Relaxed structures: Ir3Rh2

In Ir3Rh2, one Rh atom in 10 was replaced by Mn, Co or Cu. All runs used one cell of 25 atoms, in which the atoms and the lattice relaxed.

Ir3Rh2 (I4/mmm), relaxed in HSE06:
{"group": "I4/mmm", "cell": {"a": 2.688, "c": 19.071}, "sites": [["Ir", "2a", 0, 0, 0], ["Ir", "4e", 0, 0, 0.2008], ["Rh", "4e", 0, 0, 0.4006]]}

Ir3Rh2 (I4/mmm), relaxed in HSEsol:
{"group": "I4/mmm", "cell": {"a": 2.67, "c": 18.947}, "sites": [["Ir", "2a", 0, 0, 0], ["Ir", "4e", 0, 0, 0.2007], ["Rh", "4e", 0, 0, 0.4006]]}

Mn substituting for Rh in Ir3Rh2 (I4/mmm), 1 in 10, spin-polarized, relaxed in r2SCAN:
{"group": "I4", "cell": {"a": 6.045, "c": 19.159}, "sites": [["Ir", "2a", 0, 0, 0.3993], ["Ir", "2a", 0, 0, 0.6], ["Ir", "2a", 0, 0, 0.8013], ["Ir", "8c", 0.0999, 0.2996, 0.8993], ["Ir", "8c", 0.1002, 0.2993, 0.0999], ["Ir", "8c", 0.1013, 0.2991, 0.3005], ["Mn", "2a", 0, 0, 0.0006], ["Rh", "2a", 0, 0, 0.1988], ["Rh", "8c", 0.097, 0.302, 0.5006], ["Rh", "8c", 0.102, 0.299, 0.6998]]}

Mn substituting for Rh in Ir3Rh2 (I4/mmm), 1 in 10, spin-polarized, relaxed in PBEsol:
{"group": "I4", "cell": {"a": 6.012, "c": 19.031}, "sites": [["Ir", "2a", 0, 0, 0.3995], ["Ir", "2a", 0, 0, 0.5999], ["Ir", "2a", 0, 0, 0.8008], ["Ir", "8c", 0.0994, 0.2973, 0.0989], ["Ir", "8c", 0.0994, 0.2977, 0.9002], ["Ir", "8c", 0.1006, 0.2996, 0.3006], ["Mn", "2a", 0, 0, 0.0013], ["Rh", "2a", 0, 0, 0.1993], ["Rh", "8c", 0.1012, 0.2995, 0.6995], ["Rh", "8c", 0.1014, 0.302, 0.5005]]}

Mn substituting for Rh in Ir3Rh2 (I4/mmm), 1 in 10, spin-polarized, relaxed in HSE06 (doubtful):
{"group": "I4", "cell": {"a": 6.019, "c": 19.084}, "sites": [["Ir", "2a", 0, 0, 0.3995], ["Ir", "2a", 0, 0, 0.5996], ["Ir", "2a", 0, 0, 0.8017], ["Ir", "8c", 0.0998, 0.3012, 0.8985], ["Ir", "8c", 0.1006, 0.3013, 0.1007], ["Ir", "8c", 0.1023, 0.2986, 0.3003], ["Mn", "2a", 0, 0, 0.0005], ["Rh", "2a", 0, 0, 0.1981], ["Rh", "8c", 0.0934, 0.3036, 0.5007], ["Rh", "8c", 0.1034, 0.2986, 0.7]]}

Mn substituting for Rh in Ir3Rh2 (I4/mmm), 1 in 10, spin-polarized, relaxed in HSEsol:
{"group": "I4", "cell": {"a": 5.979, "c": 18.953}, "sites": [["Ir", "2a", 0, 0, 0.3996], ["Ir", "2a", 0, 0, 0.5997], ["Ir", "2a", 0, 0, 0.8016], ["Ir", "8c", 0.1, 0.301, 0.8987], ["Ir", "8c", 0.1006, 0.301, 0.1006], ["Ir", "8c", 0.1021, 0.2987, 0.3002], ["Mn", "2a", 0, 0, 0.0005], ["Rh", "2a", 0, 0, 0.1982], ["Rh", "8c", 0.094, 0.3035, 0.5007], ["Rh", "8c", 0.1031, 0.2986, 0.6999]]}

Co substituting for Rh in Ir3Rh2 (I4/mmm), 1 in 10, spin-polarized, relaxed in r2SCAN:
{"group": "I4", "cell": {"a": 6.035, "c": 19.123}, "sites": [["Co", "2a", 0, 0, 0.0007], ["Ir", "2a", 0, 0, 0.3993], ["Ir", "2a", 0, 0, 0.6], ["Ir", "2a", 0, 0, 0.8012], ["Ir", "8c", 0.0995, 0.2981, 0.0992], ["Ir", "8c", 0.0997, 0.2987, 0.8999], ["Ir", "8c", 0.1005, 0.2997, 0.3008], ["Rh", "2a", 0, 0, 0.199], ["Rh", "8c", 0.1001, 0.3025, 0.5005], ["Rh", "8c", 0.1011, 0.2994, 0.6995]]}

Co substituting for Rh in Ir3Rh2 (I4/mmm), 1 in 10, spin-polarized, relaxed in PBEsol:
{"group": "I4", "cell": {"a": 6.006, "c": 19.025}, "sites": [["Co", "2a", 0, 0, 0.0007], ["Ir", "2a", 0, 0, 0.3994], ["Ir", "2a", 0, 0, 0.6], ["Ir", "2a", 0, 0, 0.8009], ["Ir", "8c", 0.0993, 0.2975, 0.099], ["Ir", "8c", 0.0996, 0.2981, 0.9003], ["Ir", "8c", 0.0998, 0.3, 0.3008], ["Rh", "2a", 0, 0, 0.1993], ["Rh", "8c", 0.1, 0.2998, 0.6993], ["Rh", "8c", 0.1015, 0.3017, 0.5005]]}

Co substituting for Rh in Ir3Rh2 (I4/mmm), 1 in 10, spin-polarized, relaxed in HSE06:
{"group": "I4", "cell": {"a": 6.01, "c": 19.056}, "sites": [["Co", "2a", 0, 0, 0.0005], ["Ir", "2a", 0, 0, 0.3995], ["Ir", "2a", 0, 0, 0.5997], ["Ir", "2a", 0, 0, 0.8017], ["Ir", "8c", 0.0997, 0.3004, 0.899], ["Ir", "8c", 0.1001, 0.3003, 0.1001], ["Ir", "8c", 0.102, 0.2989, 0.3004], ["Rh", "2a", 0, 0, 0.1982], ["Rh", "8c", 0.0957, 0.304, 0.5007], ["Rh", "8c", 0.1032, 0.2988, 0.6999]]}

Co substituting for Rh in Ir3Rh2 (I4/mmm), 1 in 10, spin-polarized, relaxed in HSEsol:
{"group": "I4", "cell": {"a": 5.97, "c": 18.923}, "sites": [["Co", "2a", 0, 0, 0.0006], ["Ir", "2a", 0, 0, 0.3995], ["Ir", "2a", 0, 0, 0.5998], ["Ir", "2a", 0, 0, 0.8015], ["Ir", "8c", 0.0998, 0.3001, 0.8992], ["Ir", "8c", 0.1001, 0.2999, 0.0999], ["Ir", "8c", 0.1019, 0.2991, 0.3004], ["Rh", "2a", 0, 0, 0.1983], ["Rh", "8c", 0.0962, 0.3038, 0.5007], ["Rh", "8c", 0.103, 0.2989, 0.6998]]}

Cu substituting for Rh in Ir3Rh2 (I4/mmm), 1 in 10, relaxed in r2SCAN:
{"group": "I4", "cell": {"a": 6.035, "c": 19.156}, "sites": [["Cu", "2a", 0, 0, 0.9996], ["Ir", "2a", 0, 0, 0.3992], ["Ir", "2a", 0, 0, 0.6001], ["Ir", "2a", 0, 0, 0.8015], ["Ir", "8c", 0.0999, 0.2994, 0.1], ["Ir", "8c", 0.1002, 0.3005, 0.8993], ["Ir", "8c", 0.1003, 0.2996, 0.3007], ["Rh", "2a", 0, 0, 0.1988], ["Rh", "8c", 0.0975, 0.3019, 0.5006], ["Rh", "8c", 0.1007, 0.2993, 0.6996]]}
